Relaxed structures: Cd2HgS3

Films of Cd2HgS3 with (11-20) faces were cut to different thicknesses. Each has the bulk's composition, and bare surfaces. Indices refer to the conventional cell of the ordered crystal (P3m1). On the cubic axes of the simpler crystal in which Cd and Hg aren't told apart, (11-20) is of the type {110}. The in-plane lattice was held at the bulk's, and all atoms relaxed.

Cd2HgS3 (P3m1), relaxed in PBEsol+D3(BJ) (SIESTA):
{"group": "P3m1", "cell": {"a": 4.114, "c": 10.025}, "sites": [["Cd", "1b", "1/3", "2/3", 0.3353], ["Cd", "1c", "2/3", "1/3", 0.6664], ["Hg", "1a", 0, 0, 0.0001], ["S", "1a", 0, 0, 0.7471], ["S", "1b", "1/3", "2/3", 0.085], ["S", "1c", "2/3", "1/3", 0.4161]]}

The (11-20) surface of Cd2HgS3 (P3m1), 4.1 Å film, relaxed in r2SCAN (VASP):
12
Lattice="10.2073 0 0 0 7.233 0 0 0 15.0704" pbc="T T F"
S 9.218 1.459 6.283
S 2.436 3.721 6.325
S 5.835 6.188 6.331
Cd 6.935 1.015 7.17
Hg 0.118 3.535 7.226
Cd 3.529 5.782 7.167
Hg 0.118 7.151 7.844
Cd 3.529 2.165 7.903
Cd 6.935 4.632 7.9
S 2.436 0.104 8.746
S 5.835 2.571 8.739
S 9.218 5.075 8.787

The (11-20) surface of Cd2HgS3 (P3m1), 4.1 Å film, relaxed in PBEsol (VASP):
12
Lattice="10.1204 0 0 0 7.1713 0 0 0 15.0704" pbc="T T F"
S 9.143 1.424 6.285
S 2.416 3.708 6.323
S 5.788 6.137 6.326
Cd 6.872 1.012 7.177
Hg 0.113 3.481 7.215
Cd 3.499 5.752 7.178
Cd 3.499 2.167 7.893
Cd 6.872 4.598 7.894
Hg 0.113 7.067 7.856
S 2.416 0.122 8.747
S 5.788 2.551 8.745
S 9.143 5.01 8.785

The (11-20) surface of Cd2HgS3 (P3m1), 4.1 Å film, relaxed in PBEsol+D3(BJ) (SIESTA):
12
Lattice="10.0251 0 0 0 7.1251 0 0 0 15.0704" pbc="T T F"
S 9.064 1.375 6.227
S 2.391 3.738 6.274
S 5.737 6.09 6.282
Cd 6.814 0.992 7.209
Hg 0.097 3.422 7.217
Cd 3.465 5.759 7.223
Cd 3.465 2.196 7.847
Cd 6.814 4.555 7.861
Hg 0.097 6.984 7.853
S 2.391 0.175 8.797
S 5.737 2.527 8.788
S 9.064 4.938 8.843

The (11-20) surface of Cd2HgS3 (P3m1), 6.2 Å film, relaxed in r2SCAN (VASP):
18
Lattice="10.2073 0 0 0 7.233 0 0 0 17.1407" pbc="T T F"
S 9.318 1.214 6.306
S 2.587 3.663 6.362
S 5.923 6.058 6.374
Cd 6.909 1.029 6.853
Hg 0.194 3.371 6.86
Cd 3.514 5.895 6.888
S 2.412 0.166 8.57
Hg 9.953 0.197 8.57
Cd 3.305 2.575 8.57
S 5.878 2.551 8.57
S 9.269 4.919 8.57
Cd 6.708 4.993 8.57
Cd 6.909 1.029 10.288
Hg 0.194 3.371 10.281
Cd 3.514 5.895 10.252
S 9.318 1.214 10.835
S 2.587 3.663 10.779
S 5.923 6.058 10.767

The (11-20) surface of Cd2HgS3 (P3m1), 6.2 Å film, relaxed in PBEsol (VASP):
18
Lattice="10.1204 0 0 0 7.1713 0 0 0 17.1407" pbc="T T F"
S 9.244 1.203 6.318
S 2.562 3.625 6.369
S 5.878 5.998 6.377
Cd 6.857 1.012 6.884
Hg 0.182 3.351 6.89
Cd 3.49 5.834 6.918
S 2.391 0.17 8.57
Hg 9.884 0.202 8.57
S 5.822 2.535 8.57
Cd 3.272 2.565 8.57
S 9.182 4.892 8.57
Cd 6.638 4.96 8.57
Cd 3.49 5.834 10.223
Cd 6.857 1.012 10.257
Hg 0.182 3.351 10.251
S 9.244 1.203 10.823
S 2.562 3.625 10.772
S 5.878 5.998 10.764

The (11-20) surface of Cd2HgS3 (P3m1), 6.2 Å film, relaxed in PBEsol+D3(BJ) (SIESTA):
18
Lattice="10.0251 0 0 0 7.1251 0 0 0 17.1407" pbc="T T F"
S 9.171 1.179 6.279
S 2.563 3.573 6.342
S 5.845 5.919 6.347
Cd 6.783 0.997 6.878
Hg 0.17 3.355 6.908
Cd 3.455 5.797 6.918
S 2.354 0.171 8.57
Hg 9.754 0.279 8.57
S 5.772 2.514 8.57
Cd 3.229 2.566 8.57
Cd 6.556 4.939 8.57
S 9.093 4.892 8.57
Hg 0.17 3.355 10.232
Cd 3.455 5.797 10.223
Cd 6.783 0.997 10.263
S 2.563 3.573 10.799
S 5.845 5.919 10.794
S 9.171 1.179 10.862

The (11-20) surface of Cd2HgS3 (P3m1), 8.3 Å film, relaxed in r2SCAN (VASP):
24
Lattice="10.2073 0 0 0 7.233 0 0 0 19.2111" pbc="T T F"
S 9.28 1.369 6.225
S 2.53 3.635 6.339
S 5.959 6.077 6.311
Cd 6.94 1.007 7.006
Cd 3.601 5.775 6.987
Hg 0.172 3.455 7.102
Hg 10.145 7.207 8.074
Cd 3.319 2.458 8.421
Cd 6.769 4.903 8.38
S 2.474 0.055 8.626
S 5.873 2.518 8.678
S 9.286 4.938 8.767
S 9.286 1.322 10.444
S 5.873 6.134 10.534
S 2.474 3.672 10.585
Cd 6.769 1.286 10.831
Cd 3.319 6.075 10.79
Hg 10.145 3.591 11.137
Hg 0.172 7.071 12.109
Cd 3.601 2.159 12.225
Cd 6.94 4.623 12.205
S 2.53 0.018 12.872
S 5.959 2.461 12.9
S 9.28 4.986 12.987

The (11-20) surface of Cd2HgS3 (P3m1), 8.3 Å film, relaxed in PBEsol (VASP):
24
Lattice="10.1204 0 0 0 7.1713 0 0 0 19.2111" pbc="T T F"
S 9.208 1.316 6.257
S 2.514 3.613 6.347
S 5.901 6.017 6.329
Cd 6.885 0.983 7.038
Cd 3.562 5.735 7.028
Hg 0.169 3.398 7.087
Hg 10.054 0.017 8.188
Cd 3.297 2.46 8.422
Cd 6.702 4.866 8.394
S 2.458 0.078 8.649
S 5.827 2.496 8.685
S 9.206 4.879 8.749
S 9.206 1.293 10.462
S 5.827 6.081 10.526
S 2.458 3.663 10.562
Cd 6.702 1.28 10.817
Cd 3.297 6.046 10.789
Hg 10.054 3.603 11.023
Hg 0.169 6.983 12.124
Cd 3.562 2.149 12.183
Cd 6.885 4.569 12.173
S 2.514 0.027 12.864
S 5.901 2.431 12.882
S 9.208 4.902 12.954

The (11-20) surface of Cd2HgS3 (P3m1), 8.3 Å film, relaxed in PBEsol+D3(BJ) (SIESTA):
24
Lattice="10.0251 0 0 0 7.1251 0 0 0 19.2111" pbc="T T F"
S 9.114 1.315 6.22
S 2.49 3.598 6.332
S 5.859 5.954 6.305
Cd 6.821 0.953 7.099
Cd 3.538 5.7 7.093
Hg 0.156 3.371 7.165
Hg 9.952 0.038 8.169
Cd 3.27 2.45 8.395
Cd 6.646 4.811 8.367
S 2.428 0.092 8.694
S 5.772 2.473 8.737
S 9.118 4.871 8.815
S 9.118 1.308 10.396
S 2.428 3.654 10.517
S 5.772 6.035 10.474
Cd 6.646 1.249 10.844
Cd 3.27 6.013 10.816
Hg 9.952 3.601 11.042
Hg 0.156 6.934 12.046
Cd 3.538 2.137 12.118
Cd 6.821 4.516 12.113
S 2.49 0.035 12.879
S 5.859 2.391 12.906
S 9.114 4.877 12.991
